Monoclinic CoNi2GeSi2 from first principles

The starting structure is that of NiSi (Pmmn), with 1/3 of the Ni replaced by Co and 1/3 of the Si replaced by Ge in one ordered arrangement.

We optimised the atoms and lattice with plane-wave PBEsol in VASP, keeping the symmetry. For comparison we relaxed it with the machine-learned potential PET-OMat-S and LAK (VASP).

Computing times, on virtual CPUs of a shared server
Method | k-points | One run
PBEsol (VASP) | 7×10×4 | 5.2 min on 4 CPUs
LAK (VASP) | 7×10×4 | 5.1 min on 16 CPUs
PET-OMat-S | n/a | under 1 s on 1 CPU
One run is the wall time to compute the 12-atom cell from scratch, at fixed geometry with those k-points, plus any analysis of its bands, orbitals and charges, which differs between methods.

The density of states is a broadened average over interpolated bands, and can be 20% or more from the value at the Fermi level itself. The properties listed below are for a state with no moment on Co or Ni.

Monoclinic, Pm (No. 6), with a = 4.728 Å, b = 3.203 Å, c = 9.249 Å, β = 90.0°
Si 1a (0.163, 0, 0.998), 1b (0.847, 1/2, 0.172), 1a (0.169, 0, 0.328), 1a (0.162, 0, 0.673)
Co 1a (0.660, 0, 0.321), 1b (0.337, 1/2, 0.836)
Ni 1a (0.661, 0, 0.017), 1b (0.339, 1/2, 0.161), 1b (0.338, 1/2, 0.503), 1a (0.653, 0, 0.662)
Ge 1b (0.839, 1/2, 0.492), 1b (0.831, 1/2, 0.837)

Property | PBEsol | PET-OMat-S | LAK
Formation energy (eV/atom) | −0.459 | −0.352 | n/a
Volume per atom (Å³) | 11.67 | 12.05 | 12.04
Bulk modulus (GPa) | n/a | 167 | n/a
Density of states within 0.4 eV of E_F (states/eV per atom) | 0.27 | n/a | 0.26

It has no band gap in PBEsol, and the states at the Fermi level are mainly Co d and Ni d.

At 0 K, PET-OMat-S finds no imaginary vibration in a supercell of 48 atoms.